Relaxed structures from a DFT study of interstitial H in MgO (Fm-3m)

They can include metastable forms and reference structures, such as a clean host or a free molecule. Learned potentials proposed many of the starting structures, and made any amorphous part.

A periodic cell (HMg39O39, charge +1), relaxed in r2SCAN:
79
Lattice="-6.306 4.204 6.306 -6.306 -6.306 4.204 6.306 4.204 6.306" pbc="T T T"
O -2.106 -2.111 2.104
Mg -2.106 -0.007 2.103
O 0.003 -0.003 2.107
Mg -4.263 -4.147 4.025
O -4.213 -2.106 4.198
Mg -2.106 -2.101 4.206
Mg -4.205 0.007 4.197
O -2.108 0.001 4.205
Mg -0.016 -0.002 4.21
O -4.197 2.111 4.217
Mg -2.104 2.107 4.209
O 0.019 2.1 4.183
Mg 2.113 2.095 4.268
Mg -6.377 -4.212 6.295
O -4.195 -4.216 6.297
O -6.286 -2.122 6.301
O -2.098 -2.107 6.311
Mg -4.195 -2.038 6.293
Mg -6.308 0 6.302
O -4.205 0.004 6.302
Mg -2.102 0.006 6.302
O -0.005 0.007 6.298
O -6.298 2.105 6.313
Mg -4.201 2.091 6.305
O -2.106 2.111 6.311
Mg -0.006 2.11 6.304
O 2.104 2.106 6.306
O 4.206 4.205 6.307
O -8.413 -2.096 8.411
Mg -6.307 -2.109 8.406
O -4.201 -2.123 8.385
Mg -2.097 -2.096 8.417
Mg -8.405 -0.005 8.393
O -6.315 -0.012 8.409
Mg -4.205 -0.009 8.409
O -2.104 -0.004 8.402
Mg -0.024 0.002 8.382
Mg -6.329 2.077 8.412
O -4.21 2.062 8.414
Mg -2.098 2.093 8.408
O -0.007 2.108 8.405
Mg 2.101 2.125 8.382
O -2.142 4.246 8.413
Mg 0.013 4.199 8.409
O 2.107 4.204 8.409
Mg -4.26 4.034 8.465
Mg -8.416 -2.092 10.517
O -6.311 -2.097 10.514
Mg -4.202 -2.097 10.512
Mg -0.004 -2.099 10.511
Mg -6.293 -0.005 10.502
O -4.199 -0.012 10.506
Mg -2.106 -0.001 10.502
O 0.003 0.007 10.505
O -6.309 2.092 10.511
Mg -4.204 2.073 10.529
O -2.106 2.104 10.504
Mg -0.014 2.114 10.507
O -4.212 4.201 10.506
Mg -2.101 4.205 10.51
O -0.001 4.209 10.506
O -2.095 6.311 10.507
Mg 0.027 6.309 10.534
O -10.516 -2.058 10.552
O -8.453 0.003 10.554
H -9.944 -0.56 12.038
O -6.264 0.004 12.617
Mg -4.195 -0.003 12.614
O -2.112 0 12.611
Mg -6.281 2.123 12.611
O -4.198 2.103 12.607
Mg -2.103 2.106 12.609
Mg -4.202 4.203 12.605
O -2.096 4.205 12.604
Mg -2.092 6.309 12.615
Mg -8.233 0.055 12.67
O -6.297 2.105 14.715
Mg -4.202 2.098 14.7
O -4.211 4.211 14.67

A periodic cell (HMg39O39, charge -1), relaxed in r2SCAN:
79
Lattice="-6.306 4.204 6.306 -6.306 -6.306 4.204 6.306 4.204 6.306" pbc="T T T"
O -2.113 -2.091 2.1
Mg -2.082 0.019 2.119
O 0.039 0.006 2.141
Mg -6.283 -6.286 4.223
Mg -4.197 -4.206 4.213
O -4.192 -2.102 4.201
Mg -2.098 -2.102 4.201
Mg -4.197 0.001 4.188
O -2.097 0.002 4.202
Mg 0.014 0.006 4.216
O -4.199 2.108 4.191
Mg -2.097 2.108 4.205
O 0.002 2.107 4.211
Mg 2.135 2.14 4.241
H 3.164 3.148 5.253
Mg -6.298 -4.194 6.316
O -4.197 -4.2 6.312
O -6.346 -2.091 6.27
Mg -4.226 -2.083 6.284
O -2.113 -2.114 6.303
Mg -6.316 0.014 6.293
O -4.207 0.039 6.263
Mg -2.115 -0.018 6.31
O -0.041 -0.043 6.309
O -6.309 2.112 6.298
Mg -4.21 2.106 6.296
O -2.108 2.093 6.296
Mg -0.024 2.079 6.324
O -4.199 4.198 6.312
Mg -2.097 4.198 6.298
Mg 2.136 4.164 6.259
O 1.939 1.943 6.463
O -4.368 -1.94 8.246
O -8.414 -2.093 8.41
Mg -6.33 -2.078 8.384
Mg -2.139 -2.144 8.443
Mg -8.421 0.019 8.398
O -6.348 0.044 8.398
Mg -4.226 0.021 8.383
O -2.111 -0.007 8.408
Mg -0.01 -0.014 8.415
Mg -6.323 2.118 8.398
O -4.211 2.103 8.402
Mg -2.111 2.091 8.403
O -0.039 2.092 8.437
Mg 2.081 2.084 8.425
Mg -4.193 4.21 8.423
O -2.101 4.167 8.367
Mg 0.008 4.195 8.391
O 2.109 4.201 8.396
O -1.939 6.15 10.35
O -6.304 -2.107 10.496
O -8.404 -0.002 10.507
Mg -6.292 -0.006 10.49
O -4.195 0 10.495
Mg -2.083 0.018 10.524
O 0.037 0.032 10.518
O -6.307 2.102 10.507
Mg -4.211 2.102 10.507
O -2.117 2.102 10.506
Mg -0.002 2.102 10.506
O -4.196 4.205 10.518
Mg -2.083 4.186 10.489
O 0.037 4.172 10.495
Mg 0.024 6.286 10.484
O -1.942 -1.948 10.663
Mg -8.387 -0.02 12.589
O -6.267 -0.006 12.565
Mg -4.193 -0.007 12.589
O -2.101 0.037 12.646
Mg -6.322 2.086 12.615
O -4.211 2.101 12.611
Mg -2.111 2.114 12.61
Mg -4.226 4.184 12.63
O -2.111 4.212 12.605
Mg -2.14 6.348 12.57
O -6.309 2.092 14.715
Mg -4.21 2.098 14.717
O -4.207 4.165 14.749

A periodic cell (HMg39O39, atomic moments summing to 0.8 μB), relaxed in r2SCAN:
79
Lattice="-6.306 4.204 6.306 -6.306 -6.306 4.204 6.306 4.204 6.306" pbc="T T T"
O -2.104 -2.099 2.101
Mg -2.095 0.01 2.114
O 0.013 0.002 2.111
Mg -4.202 -4.205 4.205
O -4.2 -2.102 4.201
Mg -2.102 -2.102 4.201
Mg -4.202 0.001 4.196
O -2.101 0.001 4.201
Mg -0.002 -0.005 4.205
O -4.206 2.104 4.197
Mg -2.106 2.106 4.202
O -0.004 2.099 4.202
Mg 2.074 2.077 4.177
H 3.151 3.153 5.251
Mg -6.311 -4.2 6.299
O -4.205 -4.205 6.304
O -6.32 -2.1 6.293
Mg -4.213 -2.095 6.287
O -2.105 -2.105 6.301
Mg -6.303 -0.004 6.299
O -4.205 0.012 6.289
Mg -2.109 0.001 6.298
O -0.015 -0.013 6.304
O -6.304 2.102 6.305
Mg -4.203 2.103 6.299
O -2.102 2.099 6.3
Mg -0.014 2.096 6.31
O -4.206 4.202 6.306
Mg -2.105 4.2 6.301
O 2.04 2.039 6.366
O -4.266 -2.039 8.341
O -8.408 -2.099 8.407
Mg -6.32 -2.096 8.397
Mg -2.076 -2.078 8.38
Mg -8.415 0 8.409
O -6.321 0.013 8.403
Mg -4.212 0.015 8.394
O -2.103 -0.001 8.404
Mg 0.003 0.004 8.408
Mg -6.306 2.107 8.41
O -4.207 2.102 8.403
Mg -2.106 2.098 8.404
O -0.013 2.101 8.415
Mg 2.093 2.095 8.421
Mg -4.199 4.199 8.404
O -2.102 4.191 8.393
Mg -0.005 4.201 8.408
O 2.102 4.205 8.403
O -2.041 6.243 10.444
Mg -12.6 -2.095 10.513
O -6.31 -2.1 10.506
Mg -4.231 -2.077 10.53
O -8.407 -0.001 10.506
Mg -6.308 0.005 10.502
O -4.203 0.002 10.503
Mg -2.095 0.015 10.513
O 0.012 0.01 10.508
O -6.307 2.102 10.507
Mg -4.205 2.102 10.507
O -2.107 2.102 10.506
Mg -0.001 2.102 10.507
O -4.204 4.202 10.51
Mg -2.095 4.189 10.5
O 0.012 4.194 10.505
Mg 0.012 6.298 10.5
O -2.042 -2.039 10.57
Mg -8.401 -0.01 12.593
O -6.293 -0.002 12.596
Mg -4.199 0.005 12.609
O -2.102 0.013 12.621
Mg -6.306 2.097 12.603
O -4.207 2.102 12.61
Mg -2.106 2.106 12.61
Mg -4.213 4.189 12.619
O -2.104 4.205 12.61
Mg -2.076 6.282 12.633
O -6.303 2.101 14.708
Mg -4.202 2.101 14.714
O -4.205 4.192 14.724

A periodic cell (HMg39O39, charge +1), relaxed in r2SCAN:
79
Lattice="-6.306 4.204 6.306 -6.306 -6.306 4.204 6.306 4.204 6.306" pbc="T T T"
O -2.111 -2.092 2.105
Mg -2.113 0.012 2.101
O -0.014 0.001 2.099
O -0.012 2.12 4.144
Mg -4.204 -4.197 4.217
O -4.228 -2.094 4.193
Mg -2.108 -2.088 4.214
Mg -4.215 0.002 4.205
O -2.105 0.014 4.211
Mg -0.016 0.008 4.18
O -4.217 2.098 4.2
Mg -2.132 2.109 4.184
Mg 2.109 2.112 4.177
Mg 0.014 2.214 6.088
Mg -6.321 -4.201 6.295
O -4.21 -4.193 6.301
O -6.323 -2.088 6.307
Mg -4.211 -2.087 6.308
O -2.107 -2.08 6.315
Mg -6.322 0.015 6.306
O -4.211 0.012 6.311
Mg -2.111 0.024 6.32
O -6.322 2.096 6.304
Mg -4.225 2.104 6.298
O -2.086 2.126 6.319
O 2.071 2.125 6.303
Mg -6.322 4.169 6.339
O -4.219 4.204 6.304
O -0.02 0.109 6.406
H -0.253 1.438 7.738
O -8.421 -2.095 8.406
Mg -6.321 -2.055 8.371
O -4.218 -2.091 8.407
Mg -2.132 -2.112 8.412
Mg -8.421 0.008 8.41
O -6.323 0.015 8.408
Mg -4.225 0.006 8.412
O -2.087 0.02 8.425
Mg -6.324 2.104 8.41
O -4.233 2.111 8.41
Mg -2.213 2.131 8.432
O -0.025 2.107 8.404
Mg 2.149 2.109 8.409
Mg -4.225 4.22 8.406
O -2.109 4.204 8.409
O 2.074 4.199 8.406
Mg -0.017 4.278 8.391
Mg 0.014 -0.206 8.511
Mg -8.428 -2.086 10.508
O -6.318 -2.086 10.498
Mg -4.208 -2.08 10.509
O -2.115 -2.098 10.51
O -8.42 0.012 10.511
Mg -6.322 0.019 10.501
O -4.222 0.015 10.509
Mg -2.127 0.008 10.519
O -0.012 -0.001 10.515
O -6.318 2.129 10.529
Mg -4.225 2.117 10.524
O -2.108 2.114 10.506
O -4.231 4.219 10.517
Mg -2.12 4.212 10.516
O -0.015 4.186 10.482
O -2.119 6.305 10.507
Mg -0.017 6.298 10.511
Mg -0.015 2.1 10.576
Mg -8.421 0.014 12.609
O -6.32 0.011 12.606
Mg -4.219 0.011 12.607
O -2.125 0.011 12.606
Mg -6.325 2.091 12.615
O -4.235 2.123 12.619
Mg -2.129 2.118 12.614
Mg -4.224 4.227 12.626
O -2.125 4.216 12.615
Mg -2.115 6.31 12.608
O -6.318 2.054 14.724
Mg -4.197 2.083 14.715
O -4.234 4.209 14.731

A periodic cell (HMg39O39, charge +1), relaxed in r2SCAN:
79
Lattice="-6.306 4.204 6.306 -6.306 -6.306 4.204 6.306 4.204 6.306" pbc="T T T"
Mg -2.117 0.031 2.133
O -0.018 0.011 2.109
O -2.102 -2.09 2.167
Mg 1.861 2.118 4.095
Mg -4.222 -4.189 4.204
O -4.223 -2.088 4.215
Mg -2.117 -2.089 4.224
Mg -4.212 0.009 4.209
O -2.12 0.011 4.22
Mg -0.036 -0.004 4.212
O -4.209 2.115 4.208
Mg -2.134 2.119 4.214
O -0.077 2.117 4.202
H 3.494 2.109 4.918
O 2.202 2.114 6.201
Mg -6.358 -4.192 6.275
O -4.227 -4.192 6.303
O -6.326 -2.094 6.312
Mg -4.223 -2.08 6.301
O -2.116 -2.103 6.324
Mg -6.309 0.001 6.316
O -4.22 0.012 6.314
Mg -2.121 0.022 6.307
O -0.006 0.024 6.308
O -6.306 2.111 6.324
Mg -4.21 2.115 6.319
O -2.122 2.12 6.321
Mg -0.039 2.117 6.311
O -0.008 4.207 6.31
O 4.206 4.191 6.309
O -8.422 -2.083 8.414
Mg -6.338 -2.069 8.414
O -4.212 -2.111 8.395
Mg -2.103 -2.021 8.405
Mg -8.422 -0.004 8.437
O -6.319 0.014 8.421
Mg -4.222 0.017 8.412
O -2.116 0.02 8.412
Mg -0.005 0.021 8.407
O -4.211 2.118 8.421
Mg -2.116 2.112 8.411
O 0.002 2.119 8.397
Mg 2.09 2.116 8.437
Mg -4.221 4.21 8.401
O -2.117 4.229 8.425
Mg -0.008 4.216 8.415
O 2.094 4.202 8.401
Mg -6.279 2.113 8.457
O -10.527 -2.086 10.51
Mg -8.429 -2.095 10.515
Mg -4.206 -2.099 10.498
Mg -0.006 -2.084 10.51
O -8.418 0.006 10.514
Mg -6.311 0.008 10.523
O -4.214 0 10.513
Mg -2.116 0.013 10.515
O -0.014 0.013 10.506
O -6.313 2.112 10.529
Mg -4.217 2.109 10.52
O -2.114 2.109 10.515
Mg -0.01 2.112 10.513
Mg -2.106 4.148 10.51
O -4.214 4.244 10.501
O -0.021 4.227 10.52
O -2.128 6.319 10.527
Mg 0.058 6.317 10.53
Mg -8.43 0.01 12.552
O -6.337 0.006 12.645
Mg -4.211 0.008 12.612
O -2.121 0.01 12.612
Mg -6.313 2.11 12.618
O -4.213 2.118 12.612
Mg -2.118 2.111 12.624
Mg -4.202 4.221 12.604
O -2.098 4.24 12.618
Mg -1.998 6.318 12.84
O -6.322 2.104 14.714
Mg -4.209 2.122 14.713
O -4.213 4.232 14.711

A periodic cell (HMg80O80, charge +1), relaxed in r2SCAN:
161
Lattice="-4.204 8.408 8.408 -8.408 8.408 -4.204 -4.204 -8.408 8.408" pbc="T T T"
Mg -8.432 6.275 -2.103
O -6.311 6.261 -2.097
O -8.404 8.404 -2.098
O -4.207 2.099 -0.001
Mg -2.114 2.102 -0.012
Mg -8.409 4.198 -0.005
O -6.307 4.193 0.004
Mg -4.205 4.198 -0.001
O -8.407 6.302 -0.002
Mg -6.307 6.274 0.025
Mg -8.418 8.402 0.01
Mg -6.309 0 2.102
O -4.209 0 2.102
Mg -2.114 -0.008 2.1
O -10.518 2.108 2.054
Mg -8.401 2.102 2.083
O -6.315 2.1 2.11
Mg -4.206 2.1 2.099
O -2.107 2.099 2.096
Mg -10.513 4.23 2.068
O -8.413 4.197 2.103
Mg -6.305 4.199 2.105
O -4.205 4.202 2.101
O -10.509 6.308 2.096
Mg -8.408 6.304 2.102
O -6.307 6.3 2.105
Mg -10.508 8.408 2.099
O -8.405 8.407 2.099
Mg -6.306 8.397 2.112
O -10.5 10.509 2.094
Mg -8.409 10.509 2.105
Mg -10.503 12.611 2.097
Mg -10.568 2.16 4.019
Mg -6.31 -2.099 4.202
O -4.208 -2.099 4.201
Mg -2.106 -2.099 4.198
O -10.517 0.046 4.249
Mg -8.417 0.007 4.21
O -6.317 0.009 4.212
Mg -4.203 0.001 4.203
O -2.099 0.002 4.199
Mg -6.288 2.103 4.195
O -4.199 2.102 4.2
Mg -2.104 2.101 4.204
O -10.516 4.201 4.197
Mg -8.407 4.209 4.201
O -6.308 4.197 4.208
Mg -4.197 4.204 4.2
Mg -10.51 6.318 4.192
O -8.409 6.302 4.204
Mg -6.303 6.305 4.203
O -4.201 6.304 4.202
Mg -12.605 8.407 4.201
O -10.506 8.408 4.2
Mg -8.406 8.407 4.204
O -6.304 8.405 4.204
O -12.601 10.508 4.204
Mg -10.504 10.507 4.202
O -8.406 10.508 4.201
Mg -12.602 12.609 4.201
O -10.505 12.607 4.199
O -12.604 14.717 4.206
O -8.457 2.108 4.25
H -9.945 1.541 5.735
Mg -6.309 -4.204 6.301
O -4.205 -4.203 6.3
Mg -8.401 -2.12 6.306
O -6.313 -2.095 6.305
Mg -4.205 -2.099 6.3
O -8.453 0.045 6.312
Mg -6.288 -0.008 6.306
O -4.198 -0.001 6.303
Mg -12.681 2.093 6.293
O -10.508 2.1 6.304
O -6.26 2.108 6.31
Mg -4.184 2.103 6.304
O -12.589 4.183 6.298
O -8.403 4.201 6.309
Mg -6.272 4.229 6.306
O -4.191 4.209 6.303
Mg -10.5 4.273 6.293
Mg -12.615 6.313 6.302
O -10.507 6.312 6.3
Mg -8.398 6.318 6.305
O -6.3 6.309 6.306
Mg -4.197 6.31 6.303
O -12.612 8.407 6.301
Mg -10.508 8.41 6.303
O -8.406 8.408 6.306
Mg -6.306 8.407 6.303
Mg -12.604 10.506 6.306
O -10.507 10.505 6.304
Mg -8.409 10.507 6.303
O -12.614 12.603 6.302
Mg -10.509 12.594 6.305
O -8.407 12.607 6.306
Mg -10.566 -0.18 6.362
Mg -8.226 2.159 6.362
O -4.201 -6.301 8.401
O -6.307 -4.205 8.406
Mg -4.217 -4.192 8.4
O -8.412 -2.101 8.401
Mg -6.307 -2.101 8.406
O -4.204 -2.103 8.405
O -10.514 -0.006 8.403
Mg -8.406 -0.003 8.413
O -6.307 0.003 8.4
O -12.588 2.097 8.383
O -8.403 2.107 8.402
Mg -6.273 2.103 8.431
O -14.705 4.201 8.401
Mg -12.607 4.202 8.403
O -10.504 4.183 8.383
Mg -8.402 4.217 8.416
O -6.3 4.204 8.403
O -12.607 6.303 8.403
Mg -10.51 6.314 8.409
O -8.41 6.306 8.405
Mg -6.305 6.309 8.406
Mg -12.612 8.408 8.401
O -10.513 8.408 8.408
Mg -8.411 8.409 8.407
O -6.304 8.41 8.408
Mg -4.211 8.407 8.405
O -12.611 10.508 8.403
Mg -10.509 10.506 8.405
Mg -10.499 2.092 8.474
Mg -6.311 -4.201 10.506
Mg -8.405 -2.106 10.51
O -6.302 -2.107 10.504
O -8.409 -0.001 10.504
Mg -6.304 -0.004 10.507
O -10.507 2.099 10.513
Mg -8.4 2.101 10.516
O -6.303 2.1 10.506
O -12.607 4.202 10.504
Mg -10.511 4.209 10.514
O -8.412 4.204 10.505
Mg -6.308 4.203 10.507
O -14.71 6.313 10.513
Mg -12.611 6.307 10.508
O -10.514 6.306 10.507
Mg -8.412 6.308 10.509
O -6.309 6.305 10.506
Mg -14.715 8.4 10.489
O -12.622 8.417 10.516
Mg -6.302 -2.105 12.606
Mg -8.408 -0.003 12.605
O -6.306 -0.003 12.605
Mg -10.515 2.101 12.608
O -8.412 2.102 12.602
Mg -6.306 2.102 12.594
Mg -12.611 4.2 12.611
O -10.513 4.207 12.61
Mg -8.413 4.208 12.604
O -6.308 4.208 12.601
Mg -14.714 6.289 12.603
O -12.621 6.315 12.619
O -8.401 0.005 14.715
O -10.513 2.101 14.71
Mg -8.436 2.104 14.68

A periodic cell (HMg80O80, charge -1), relaxed in r2SCAN:
161
Lattice="-4.204 8.408 8.408 -8.408 8.408 -4.204 -4.204 -8.408 8.408" pbc="T T T"
Mg -8.4 6.318 -2.099
O -6.306 6.304 -2.103
O -8.395 8.418 -2.103
O -4.207 2.102 0
Mg -2.1 2.101 -0.003
O -10.47 4.208 0.041
Mg -8.402 4.206 0.011
O -6.305 4.205 0.003
Mg -4.206 4.205 -0.004
Mg -10.504 6.31 0.003
O -8.398 6.308 0.004
Mg -6.304 6.311 0
O -10.503 8.415 0
Mg -8.396 8.417 0.007
Mg -10.502 10.511 -0.004
O -4.198 0.006 2.101
Mg -2.087 0.005 2.103
O -10.51 2.1 2.107
Mg -8.409 2.101 2.104
O -6.303 2.102 2.102
Mg -4.199 2.101 2.099
O -2.1 2.102 2.096
Mg -10.502 4.203 2.109
O -8.397 4.202 2.114
Mg -6.303 4.205 2.106
O -4.204 4.204 2.099
O -10.512 6.301 2.109
Mg -8.412 6.302 2.107
O -6.305 6.299 2.107
Mg -10.512 8.402 2.102
O -8.444 8.369 2.108
Mg -6.324 8.388 2.122
O -10.513 10.512 2.102
Mg -8.427 10.491 2.12
Mg -10.507 12.614 2.101
Mg -6.298 -2.112 4.191
O -4.198 -2.065 4.24
Mg -12.609 0 4.206
O -10.51 -0.001 4.2
Mg -8.404 -0.012 4.196
O -6.301 -0.002 4.194
Mg -4.197 0.004 4.208
Mg -10.508 2.1 4.207
O -8.402 2.099 4.199
Mg -6.294 2.1 4.199
O -4.191 2.104 4.193
O -10.509 4.202 4.2
Mg -8.404 4.203 4.212
O -6.3 4.204 4.205
Mg -4.201 4.205 4.205
O -2.107 4.208 4.198
Mg -10.51 6.312 4.201
O -8.408 6.298 4.21
Mg -6.307 6.3 4.218
O -4.203 6.304 4.205
Mg -12.609 8.402 4.203
O -10.516 8.413 4.202
Mg -8.411 8.404 4.21
O -6.31 8.367 4.246
O -12.608 10.512 4.204
Mg -10.517 10.511 4.211
O -8.449 10.506 4.244
O -10.515 12.615 4.204
O -12.608 14.715 4.204
Mg -6.309 -4.205 6.297
O -4.203 -4.206 6.309
Mg -8.406 -2.108 6.291
O -6.305 -2.11 6.299
Mg -4.203 -2.097 6.308
Mg -10.498 0.009 6.312
O -8.402 -0.04 6.264
Mg -6.301 -0.004 6.3
O -4.196 0.005 6.308
Mg -12.6 2.11 6.311
O -10.504 2.105 6.299
Mg -8.387 2.083 6.288
O -6.263 2.099 6.266
Mg -4.196 2.103 6.298
O -12.652 4.208 6.264
Mg -10.527 4.223 6.286
O -8.407 4.201 6.303
Mg -6.31 4.196 6.318
O -4.198 4.207 6.306
Mg -12.618 6.31 6.301
O -10.515 6.345 6.268
Mg -8.415 6.297 6.318
O -6.305 6.296 6.319
Mg -4.206 6.306 6.308
O -12.618 8.416 6.305
Mg -10.515 8.413 6.301
O -8.412 8.407 6.315
Mg -6.309 8.396 6.314
Mg -12.62 10.512 6.309
O -10.522 10.513 6.317
Mg -8.419 10.508 6.311
O -12.607 12.616 6.311
Mg -10.512 12.613 6.305
O -8.413 12.612 6.305
O -8.253 1.951 8.256
O -10.664 4.36 8.253
O -4.203 -6.308 8.403
O -6.316 -4.206 8.395
Mg -4.21 -4.205 8.4
O -8.408 -2.108 8.403
Mg -6.3 -2.106 8.402
O -4.201 -2.107 8.4
O -10.504 -0.004 8.41
Mg -8.388 -0.018 8.388
O -6.268 -0.038 8.402
O -12.615 2.105 8.408
Mg -10.48 2.133 8.438
Mg -6.285 2.084 8.39
Mg -12.631 4.224 8.387
Mg -8.436 4.174 8.439
O -6.298 4.202 8.413
Mg -4.206 4.207 8.409
O -12.654 6.347 8.402
Mg -10.53 6.326 8.388
O -8.409 6.312 8.412
Mg -6.312 6.297 8.418
Mg -12.626 8.414 8.406
O -10.514 8.415 8.408
Mg -8.408 8.404 8.409
O -6.305 8.41 8.407
O -12.612 10.51 8.414
Mg -10.514 10.51 8.411
H -9.447 3.15 9.461
Mg -6.311 -4.202 10.498
Mg -8.409 -2.098 10.509
O -6.315 -2.1 10.505
O -8.412 -0.006 10.508
Mg -6.317 0.01 10.502
Mg -8.438 2.131 10.481
O -6.302 2.105 10.51
O -12.619 4.201 10.504
Mg -10.482 4.173 10.476
Mg -6.286 4.223 10.53
O -14.718 6.308 10.51
Mg -12.606 6.297 10.498
O -10.508 6.311 10.505
Mg -8.388 6.324 10.528
O -6.264 6.345 10.515
Mg -14.716 8.408 10.508
O -12.612 8.41 10.51
Mg -10.509 8.403 10.509
O -10.663 1.948 10.664
O -8.254 4.355 10.661
Mg -6.314 -2.09 12.608
Mg -8.418 0.009 12.606
O -6.318 0.011 12.612
Mg -10.53 2.082 12.632
O -8.413 2.104 12.619
Mg -6.317 2.111 12.607
Mg -12.606 4.195 12.6
O -10.51 4.2 12.614
Mg -8.39 4.222 12.63
Mg -14.711 6.306 12.61
O -12.612 6.295 12.598
O -8.407 -0.001 14.718
O -10.515 2.098 14.719
Mg -8.409 2.1 14.711

A periodic cell (HMg80O80, atomic moments summing to 0.8 μB), relaxed in r2SCAN:
161
Lattice="-4.204 8.408 8.408 -8.408 8.408 -4.204 -4.204 -8.408 8.408" pbc="T T T"
O -4.206 4.203 -2.102
Mg -8.405 6.309 -2.1
O -6.306 6.304 -2.103
O -8.405 8.411 -2.103
O -4.206 2.102 0
Mg -2.103 2.102 -0.001
O -10.498 4.205 0.012
Mg -8.405 4.204 0.005
O -6.306 4.204 0.001
Mg -4.205 4.203 -0.001
Mg -10.509 6.308 0.003
O -8.405 6.305 0.001
Mg -6.306 6.305 0
Mg -8.412 8.403 0.002
Mg -6.306 0.001 2.102
O -4.203 0.004 2.102
Mg -2.099 0.003 2.103
O -10.51 2.102 2.105
Mg -8.407 2.103 2.103
O -6.305 2.102 2.102
Mg -4.203 2.103 2.101
O -2.102 2.102 2.101
Mg -10.507 4.205 2.104
O -8.405 4.204 2.106
Mg -6.305 4.203 2.103
O -4.204 4.205 2.101
O -10.511 6.305 2.104
Mg -8.411 6.304 2.104
O -6.306 6.303 2.102
Mg -10.512 8.405 2.103
O -8.42 8.396 2.103
Mg -6.315 8.393 2.11
O -10.512 10.511 2.102
Mg -8.423 10.502 2.11
Mg -10.512 12.614 2.102
Mg -6.305 -2.097 4.207
O -4.203 -2.089 4.215
O -10.51 -0.001 4.203
Mg -8.406 -0.003 4.201
O -6.305 0.001 4.201
Mg -4.202 0.004 4.206
O -2.101 0.002 4.204
Mg -10.51 2.101 4.203
O -8.407 2.101 4.201
Mg -6.302 2.102 4.202
O -4.201 2.104 4.2
Mg -2.103 2.102 4.202
O -10.51 4.203 4.201
Mg -8.406 4.204 4.204
O -6.304 4.204 4.203
Mg -4.203 4.204 4.203
O -2.104 4.205 4.203
Mg -10.51 6.309 4.202
O -8.408 6.304 4.205
Mg -6.307 6.303 4.207
O -4.205 6.305 4.205
Mg -12.61 8.405 4.204
O -10.512 8.41 4.203
Mg -8.411 8.407 4.205
O -6.308 8.396 4.217
O -12.611 10.511 4.204
Mg -10.513 10.51 4.207
O -8.421 10.51 4.216
Mg -12.61 12.614 4.204
O -10.512 12.613 4.204
O -12.611 14.715 4.204
Mg -6.308 -4.204 6.306
O -4.205 -4.205 6.309
Mg -8.407 -2.106 6.303
O -6.306 -2.104 6.305
Mg -4.204 -2.099 6.308
Mg -10.507 -0.005 6.301
O -8.407 -0.014 6.293
Mg -6.303 -0.001 6.305
O -4.202 0.002 6.307
Mg -12.616 2.104 6.3
O -10.511 2.1 6.303
Mg -8.399 2.093 6.291
O -6.293 2.102 6.294
Mg -4.201 2.102 6.303
O -12.625 4.204 6.294
Mg -10.518 4.212 6.29
O -8.407 4.205 6.304
Mg -6.301 4.202 6.302
O -4.203 4.205 6.306
Mg -12.614 6.308 6.303
O -10.511 6.318 6.294
Mg -8.409 6.31 6.302
O -6.306 6.303 6.31
Mg -4.204 6.306 6.307
O -12.613 8.41 6.306
Mg -10.512 8.411 6.304
O -8.409 8.409 6.309
Mg -6.307 8.405 6.31
Mg -12.612 10.51 6.308
O -10.513 10.511 6.309
Mg -8.412 10.509 6.309
O -12.61 12.613 6.307
Mg -10.511 12.612 6.307
O -8.344 2.037 8.344
O -10.574 4.269 8.343
Mg -4.203 -8.407 8.408
O -4.205 -6.306 8.406
O -6.31 -4.205 8.404
Mg -4.207 -4.203 8.406
O -8.409 -2.106 8.408
Mg -6.304 -2.105 8.406
O -4.203 -2.104 8.405
O -10.51 -0.002 8.407
Mg -8.399 -0.015 8.4
O -6.294 -0.012 8.407
O -12.615 2.101 8.406
Mg -10.534 2.078 8.384
Mg -6.291 2.094 8.401
Mg -12.627 4.213 8.399
Mg -8.383 4.228 8.385
O -6.302 4.205 8.407
O -12.625 6.319 8.407
Mg -10.518 6.322 8.399
O -8.406 6.309 8.407
Mg -6.301 6.31 8.411
Mg -12.616 8.411 8.407
O -10.511 8.412 8.408
Mg -8.408 8.409 8.408
O -6.306 8.41 8.408
Mg -14.711 10.513 8.414
O -12.612 10.51 8.41
Mg -10.511 10.511 8.409
H -9.46 3.153 9.458
Mg -6.309 -4.203 10.505
Mg -8.408 -2.103 10.511
O -6.309 -2.103 10.509
O -8.408 -0.002 10.512
Mg -6.302 -0.004 10.509
Mg -8.384 2.079 10.534
O -6.303 2.102 10.513
O -12.616 4.206 10.51
Mg -10.535 4.228 10.533
Mg -6.292 4.213 10.519
O -14.716 6.307 10.509
Mg -12.617 6.311 10.507
O -10.511 6.309 10.51
Mg -8.4 6.322 10.518
O -6.293 6.319 10.511
Mg -14.715 8.409 10.51
O -12.613 8.41 10.51
O -10.574 2.037 10.575
O -8.344 4.269 10.574
Mg -6.309 -2.098 12.61
Mg -8.411 -0.004 12.617
O -6.31 0.003 12.613
Mg -10.519 2.094 12.627
O -8.408 2.101 12.615
Mg -12.617 4.202 12.615
O -10.512 4.205 12.614
Mg -8.4 4.213 12.627
Mg -14.714 6.306 12.611
O -12.613 6.303 12.608
O -8.409 -0.001 14.716
O -10.512 2.102 14.717
Mg -8.408 2.101 14.715
